Crystal record: Mg2La2Sb2N (I4/mmm)

The starting structure is a calculated one from the Alexandria database (agm004543439).

We optimised the atoms and lattice with plane-wave r2SCAN in our DFT code, keeping the symmetry. For comparison we relaxed it with PBEsol (our DFT code) and the machine-learned potential PET-OMAD-S.

Computing times, on virtual CPUs of a shared AMD EPYC server
Method | k-points | One run
r2SCAN (our DFT code) | 8×8×8 | 64 s on 1 CPU
r2SCAN (VASP) | 8×8×8 | not given
PBEsol (our DFT code) | 8×8×8 | 43 s on 1 CPU
r2SCAN+SOC (our DFT code) | 8×8×8 | 63 s on 2 CPUs
HSE06 (our DFT code) | 8×8×8 | 65 s on 12 CPUs
PET-OMAD-S | n/a | under 1 s on 1 CPU
One run is the wall time to compute the 7-atom cell from scratch, at fixed geometry with those k-points, plus any analysis of its bands, orbitals and charges, which differs between methods.

The density of states is a broadened average over interpolated bands, and can be 20% or more from the value at the Fermi level itself.

Property | Method and value
Formation energy (eV/atom) | r2SCAN gives −1.171, PBEsol gives −1.045, PET-OMAD-S gives −1.008
Volume per atom (Å³) | r2SCAN gives 24.16, PBEsol gives 23.41, PET-OMAD-S gives 23.34
Bulk modulus (GPa) | PBEsol gives 65, PET-OMAD-S gives 64
Density of states at E_F (states/eV per atom) | r2SCAN gives 0.33, PBEsol gives 0.36
Shear modulus (GPa) | PBEsol gives 40, PET-OMAD-S gives 21
Debye temperature from elasticity (K) | PBEsol gives 299, PET-OMAD-S gives 221
Highest phonon at Γ (cm⁻¹) | PBEsol gives 399, PET-OMAD-S gives 345

It has no band gap in r2SCAN. It has none in HSE06 either.

At 0 K, PBEsol finds no imaginary vibration at the zone centre.

data_Mg2La2Sb2N
_symmetry_space_group_name_H-M 'I4/mmm'
_symmetry_Int_Tables_number 139
_cell_length_a 4.579
_cell_length_b 4.579
_cell_length_c 16.131
_cell_angle_alpha 90
_cell_angle_beta 90
_cell_angle_gamma 90
loop_
_atom_site_label
_atom_site_fract_x
_atom_site_fract_y
_atom_site_fract_z
N1 0 0 0
Mg1 0 0.5 0
Sb1 0 0 0.3687
La1 0 0 0.1525